Relaxed structures: In2Ga2SSe3

The amount of Cd in In2Ga2SSe3 was varied, by putting it in place of one Ga atom (next to 1 Ga and 3 Se) in cells of 32 and 16 atoms. In each cell the atoms and the lattice relaxed.

Cd substituting for Ga (next to 1 Ga and 3 Se) in In2Ga2SSe3 (P3m1), 12.5% Cd, spin-polarized, relaxed in PBE+D3(BJ) (VASP):
{"group": "P3m1", "cell": {"a": 7.778, "c": 16.038}, "sites": [["Cd", "1a", 0, 0, 0.6771], ["Ga", "1a", 0, 0, 0.837], ["Ga", "3d", 0.0038, 0.5019, 0.8308], ["Ga", "3d", 0.0088, 0.5044, 0.6763], ["In", "1c", "2/3", "1/3", 0.1608], ["In", "1c", "2/3", "1/3", 0.3344], ["In", "3d", 0.1667, 0.3334, 0.335], ["In", "3d", 0.167, 0.334, 0.1613], ["S", "1c", "2/3", "1/3", 0.8872], ["S", "3d", 0.1696, 0.3392, 0.8937], ["Se", "1a", 0, 0, 0.0768], ["Se", "1a", 0, 0, 0.4201], ["Se", "1c", "2/3", "1/3", 0.6136], ["Se", "3d", 0.0002, 0.5001, 0.076], ["Se", "3d", 0.1744, 0.3488, 0.6046], ["Se", "3d", 0.5003, 0.0006, 0.4199]]}

Cd substituting for Ga (next to 1 Ga and 3 Se) in In2Ga2SSe3 (P3m1), 25% Cd, spin-polarized, relaxed in PBE+D3(BJ) (VASP):
16
Lattice="1.941 -3.3619 0 -3.8819 0 0 0 0 -32.3705" pbc="T T T"
S 0 0 -30.589
Ga 0 -2.241 -29.646
Ga 0 -2.241 -27.19
Se 0 0 -26.065
Se 0 -2.241 -22.988
In 0 0 -21.614
In 0 0 -18.829
Se 0 -2.241 -17.46
S 0 0 -14.523
Ga 0 -2.241 -13.537
Cd 0 -2.241 -10.928
Se 0 0 -9.578
Se 0 -2.241 -6.773
In 0 0 -5.396
In 0 0 -2.61
Se 0 -2.241 -1.239
